BaSrSn2Te4 (P2/m)

This crystal was derived from BaSrSn2Se4 (P2/m) by replacing Se by Te.

We optimised the atoms and lattice with plane-wave r2SCAN in our DFT code, keeping the symmetry. We then ran G0W0@HSE06 (VASP) on the result. For comparison we relaxed it with PBEsol (our DFT code).

Computing times, on virtual CPUs of a shared AMD EPYC server
Method | k-points | One run
r2SCAN (our DFT code) | 4×6×4 | 1.6 min on 1 CPU
PBEsol (our DFT code) | 4×6×4 | 58 s on 1 CPU
r2SCAN (our DFT code, second run) | 4×6×4 | 63 s on 1 CPU
OFR2 (VASP) | 4×6×4 | not given
DD-r2SCANH (VASP) | 2×4×2 | not given
HSE06 (VASP) | 2×4×2 | not given
G0W0@HSE06 (VASP) | 2×4×2 | not given
evGW0@r2SCAN (VASP) | 2×4×2 | not given
One run is the wall time to compute the 8-atom cell from scratch, at fixed geometry with those k-points, plus any analysis of its bands, orbitals and charges, which differs between methods. One run of DD-r2SCANH (VASP) leaves out the run for its permittivity. Semilocal runs correct the energies, forces and stresses of HSE06 (VASP) for a coarse k-mesh, and a single run's time leaves them out.

The G0W0@HSE06 gap is rough, as its basis and k-mesh aren't fully converged. Spin-orbit coupling is left out of the properties listed below, though the crystal holds Te.

The crystal is monoclinic (P2/m). Its primitive cell in extended XYZ format, in Å:
8
Lattice="8.1371 0 0.0016 0 4.694 0 -2.7064 0 7.7358" pbc="T T T"
Te 0.058 0 5.684
Te 5.373 0 2.053
Te 1.413 2.347 2.083
Te 4.018 2.347 5.655
Sr 4.069 2.347 0.001
Sn -1.353 2.347 3.868
Sn 2.715 0 3.869
Ba 0 0 0

Ba has 6 Te at 3.44 Å; Sr has 6 Te at 3.37 to 3.38 Å; Sn has 6 Te at 3.22 to 3.29 Å.

Property | Method and value
Band gap (eV) | r2SCAN gives 1.46, G0W0@HSE06 gives 1.90, PBEsol gives 1.10
Formation energy (eV/atom) | r2SCAN gives −1.106, PBEsol gives −0.967
Volume per atom (Å³) | r2SCAN gives 36.94, PBEsol gives 35.31
Bulk modulus (GPa) | PBEsol gives 39
Harmonic-mean electron mass (m_e) | r2SCAN gives 0.228, PBEsol gives 0.192
Harmonic-mean hole mass (m_e) | r2SCAN gives 0.32, PBEsol gives 0.29

In r2SCAN the gap is direct; the valence edge is mainly Te p and Sn s. The self-consistent evGW0@r2SCAN in the program VASP gives a band gap of 1.79 eV.

At 0 K, r2SCAN finds no imaginary vibration at the zone centre.